Relaxed structures: Zr10Al6O

One point defect at a time was put into Zr10Al6O: Zr vacancy (site 2 of 3); Zr vacancy (site 3 of 3); Al interstitial. The perfect cell has 34 atoms. Its lattice was held, and the atoms relaxed.

A neutral Zr vacancy (site 2 of 3) in Zr10Al6O (P-31m), 34-atom cell, relaxed in PBE (VASP):
{"group": "P312", "cell": {"a": 8.308, "c": 11.026}, "sites": [["Al", "6l", 0.0016, 0.4032, 0.8839], ["Al", "6l", 0.0059, 0.4033, 0.3681], ["O", "1a", 0, 0, 0], ["O", "1b", 0, 0, 0.5], ["Zr", "1d", "1/3", "2/3", 0.5], ["Zr", "1e", "2/3", "1/3", 0], ["Zr", "1f", "2/3", "1/3", 0.5], ["Zr", "2h", "1/3", "2/3", 0.2266], ["Zr", "2i", "2/3", "1/3", 0.2459], ["Zr", "6l", 0.0004, 0.2343, 0.625], ["Zr", "6l", 0.23, 0.0045, 0.1249]]}

A neutral Al interstitial in Zr10Al6O (P-31m), 34-atom cell, relaxed in PBE (VASP):
{"group": "P-31m", "cell": {"a": 8.308, "c": 11.026}, "sites": [["Al", "1b", 0, 0, 0.5], ["Al", "6k", 0, 0.3874, 0.6199], ["Al", "6k", 0, 0.3978, 0.1137], ["O", "2e", 0, 0, 0.2286], ["Zr", "2c", "1/3", "2/3", 0], ["Zr", "2d", "1/3", "2/3", 0.5], ["Zr", "4h", "1/3", "2/3", 0.2448], ["Zr", "6k", 0, 0.2337, 0.8761], ["Zr", "6k", 0, 0.2503, 0.3539]]}
